Magnetic moments of K8Cu3Co2O10 (Cm)

The starting structure is that of Na8Cu5O10 (Cm), with the Cu on one of its sites replaced by Co, and Na replaced by K.

VASP relaxed the atoms and the lattice in PBE+U, with PBE PAW potentials (O, K_sv, Co, Cu), a 520 eV cutoff, Gaussian smearing of 0.05 eV, U = 3.32 eV on Co d and 3×3×4 k-points along the computed cell's own vectors. r2SCAN was run once at that geometry, with no U, from the same starting spins. The spins are collinear and spin–orbit coupling is left out, so no moment has an orbital part. An atom's moment is the part within a sphere round it, so the atoms' moments needn't add up to the cell's. In a test, such moments on V to Ni lay typically 0.2 to 0.4 μB from measured ordered moments. In a test, a search of spin orders like the one below ended with antiparallel spins for three in four known antiferromagnets, and with parallel ones for seven in eight ferromagnets.

Computing times, on virtual CPUs of a shared server
Method | k-points | Work | Runs | Total CPU time
PBE+U (VASP) | 3×3×4 | 1 cell of 23 atoms, relaxed | 14 | 16 h
r2SCAN (VASP) | 3×3×4 | 1 cell of 23 atoms, fixed geometry | 1 | 86 min
A total includes any relaxation, mostly from another method's geometry, and further runs for band edges, spin states, other properties or references, whose cells and meshes can differ.

The PBE+U formation energy is against the pure elements, each relaxed by the same method but with no U on Co. It includes the fitted corrections of Wang et al. (2021) that the Materials Project uses: −0.687 eV for each O and −1.638 eV for each Co. In a test on known compounds, such values lay typically 0.05 eV per atom from measured enthalpies, and over 0.18 in one case of ten. It doesn't show whether the crystal is stable against other compounds.

The crystal is monoclinic, Cm (No. 8), with a = 10.024 Å, b = 14.426 Å, c = 6.156 Å, β = 114.4°. These and the sites are of the conventional cell, and the computed one has 23 atoms.

Element | Site | Position | Spin moment in PBE+U (μB) | Spin moment in r2SCAN (μB)
O | 4b | 0.1785, 0.2971, 0.5449 | 0.13 | 0.17
O | 2a | 0.6465, 0, 0.5454 | 0.21 | 0.22
O | 4b | 0.2564, 0.1015, 0.9595 | −0.07 | 0.18
O | 4b | 0.2763, 0.2868, 0.9892 | 0.12 | 0.15
O | 2a | 0.7828, 0, 0.0210 | 0.19 | 0.20
O | 4b | 0.1602, 0.1098, 0.5090 | −0.05 | 0.15
K | 4b | 0.4052, 0.1356, 0.4207 | 0.00 | 0.00
K | 4b | 0.3593, 0.3849, 0.3916 | 0.00 | 0.00
K | 2a | 0.5253, 0, 0.0710 | 0.00 | 0.00
K | 4b | 0.0649, 0.2263, 0.1141 | 0.00 | 0.00
K | 2a | 0.0781, 0, 0.1236 | 0.00 | 0.00
Co | 4b | 0.2189, 0.1989, 0.7498 | 1.82 | 1.71
Cu | 4b | 0.2249, 0.4002, 0.7823 | 0.49 | 0.56
Cu | 2a | 0.2026, 0, 0.7222 | −0.46 | 0.56

Property | Method and value
Net spin moment of the 23-atom cell | PBE+U gives 5.00 μB, r2SCAN gives 7.00 μB
Formation energy | PBE+U gives −1.403 eV/atom
Volume | PBE+U gives 17.63 Å³ per atom

In PBE+U the state given has antiparallel spins that don't cancel, and a gap at the computed k-points. Its spins started with sizes of 0.6 μB on Co and 1 μB on Cu. The crystal was first relaxed from a start with parallel spins, and two other patterns of signs were then tried at that geometry. The first state is the one given. The nearest other had antiparallel spins that don't cancel, with a net moment of 3.00 μB for this cell, and lay 4 meV per atom of Co or Cu above it. So small a difference leaves the true order open. The relaxation kept the symmetry of the atoms and their starting spins. Any distortions of under 0.02 Å were then averaged out. r2SCAN reached another spin state than PBE+U did.